Relaxed structures: HgZnTe2

In HgZnTe2, every Te atom was replaced by O, S or Se. Each began in the structure of HgZnTe2, and the atoms and the lattice relaxed within its symmetry.

HgZnTe2 (R3m), relaxed in LDA (VASP):
{"group": "R3m", "cell": {"a": 4.403, "c": 21.637}, "sites": [["Hg", "3a", 0, 0, 0.7521], ["Te", "3a", 0, 0, 0.369], ["Te", "3a", 0, 0, 0.8801], ["Zn", "3a", 0, 0, 0.2488]]}

HgZnO2 (R3m), relaxed in LDA (VASP):
{"group": "R3m", "cell": {"a": 3.278, "c": 17.698}, "sites": [["Hg", "3a", 0, 0, 0.2409], ["O", "3a", 0, 0, 0.1179], ["O", "3a", 0, 0, 0.6423], ["Zn", "3a", 0, 0, 0.7489]]}

HgZnS2 (R3m), relaxed in LDA (VASP):
{"group": "R3m", "cell": {"a": 3.916, "c": 19.5}, "sites": [["Hg", "3a", 0, 0, 0.2463], ["S", "3a", 0, 0, 0.1187], ["S", "3a", 0, 0, 0.634], ["Zn", "3a", 0, 0, 0.751]]}

HgZnSe2 (R3m), relaxed in LDA (VASP):
{"group": "R3m", "cell": {"a": 4.111, "c": 20.345}, "sites": [["Hg", "3a", 0, 0, 0.7531], ["Se", "3a", 0, 0, 0.3671], ["Se", "3a", 0, 0, 0.881], ["Zn", "3a", 0, 0, 0.2488]]}
